Relaxed structures: La2ScInO6

Films of La2ScInO6 with (010) faces were cut to different thicknesses. Each has the bulk's composition, and bare surfaces. Indices refer to the conventional cell of the ordered crystal (P21/c). The in-plane lattice was held at the bulk's, and all atoms relaxed.

La2ScInO6 (P21/c), relaxed in PBE (Quantum ESPRESSO):
{"group": "P2_1/c", "cell": {"a": 8.259, "b": 5.726, "c": 5.914, "beta": 90.07}, "sites": [["In", "2d", 0.5, 0, 0.5], ["La", "4e", 0.245, 0.5146, 0.551], ["O", "4e", 0.054, 0.7038, 0.2965], ["O", "4e", 0.2439, 0.1085, 0.4592], ["O", "4e", 0.4366, 0.6958, 0.3021], ["Sc", "2c", 0, 0, 0.5]]}

The (010) surface of La2ScInO6 (P21/c), 5.7 Å film, relaxed in PBE (Quantum ESPRESSO):
20
Lattice="5.9139 0.0003 0 -0.0104 8.2594 0 0 0 18.2012" pbc="T T F"
O 4.066 4.369 6.724
O 4.085 8.025 6.836
La 3.236 2.041 7.234
O 5.543 2.019 7.435
La 2.883 6.187 7.562
In 5.768 4.096 7.904
Sc 5.745 0.071 7.98
O 1.904 3.794 8.329
O 0.31 6.235 8.259
O 1.896 0.331 8.431
O 4.853 0.332 9.77
O 4.861 3.794 9.872
O 3.266 6.236 9.943
Sc 2.789 0.07 10.221
In 2.811 4.096 10.297
La 5.84 6.187 10.64
O 2.586 2.019 10.767
La 0.279 2.041 10.967
O 1.128 8.025 11.365
O 1.109 4.369 11.477

The (010) surface of La2ScInO6 (P21/c), 8.6 Å film, relaxed in PBE (Quantum ESPRESSO):
30
Lattice="5.9139 0.0003 0 -0.0104 8.2594 0 0 0 21.065" pbc="T T F"
O 3.853 4.304 6.76
O 3.908 8.084 6.839
O 5.698 2.012 7.319
La 3.213 2.048 7.555
La 2.817 6.202 7.592
In 5.759 4.139 7.673
Sc 5.729 0.025 7.756
O 0.362 6.228 7.812
O 1.731 3.611 8.725
O 1.75 0.467 8.807
O 4.782 0.345 9.499
O 4.783 3.74 9.548
O 3.209 6.24 9.913
La 0.356 2.057 10.298
Sc 2.957 0 10.532
In 2.952 4.13 10.532
La 5.547 6.202 10.767
O 2.695 2.02 11.152
O 1.121 4.52 11.517
O 1.121 7.915 11.566
O 4.173 4.648 12.34
O 4.153 7.793 12.258
O 5.542 2.031 13.253
Sc 0.174 8.235 13.309
In 0.145 4.12 13.392
La 3.086 2.057 13.473
La 2.69 6.212 13.51
O 0.206 6.248 13.746
O 1.996 0.176 14.226
O 2.051 3.956 14.305

The (010) surface of La2ScInO6 (P21/c), 11.5 Å film, relaxed in PBE (Quantum ESPRESSO):
40
Lattice="5.9139 0.0003 0 -0.0104 8.2594 0 0 0 23.9288" pbc="T T F"
O 3.862 4.288 6.787
O 3.914 8.099 6.852
O 5.724 2.015 7.273
La 3.21 2.046 7.567
La 2.826 6.208 7.586
In 5.775 4.117 7.691
Sc 5.749 0.052 7.761
O 0.347 6.227 7.874
O 1.758 0.43 8.826
O 1.752 3.626 8.753
O 4.82 0.345 9.511
O 4.855 3.771 9.59
O 3.238 6.243 9.87
La 0.353 2.048 10.414
Sc 2.961 0.001 10.525
In 2.968 4.127 10.521
La 5.631 6.22 10.625
O 2.746 2.017 11.142
O 1.225 4.706 11.66
O 1.245 7.751 11.706
O 4.202 7.751 12.223
O 4.182 4.706 12.269
O 5.703 2.017 12.787
La 2.674 6.22 13.304
Sc 0.004 0.001 13.404
In 0.012 4.127 13.408
La 3.31 2.048 13.515
O 0.281 6.242 14.059
O 1.898 3.771 14.339
O 1.863 0.345 14.418
O 4.715 0.43 15.102
O 4.709 3.626 15.176
O 3.304 6.228 16.055
Sc 2.792 0.052 16.168
In 2.818 4.117 16.237
La 5.783 6.208 16.343
La 0.253 2.046 16.361
O 2.767 2.015 16.656
O 0.905 4.288 17.142
O 0.957 8.099 17.077
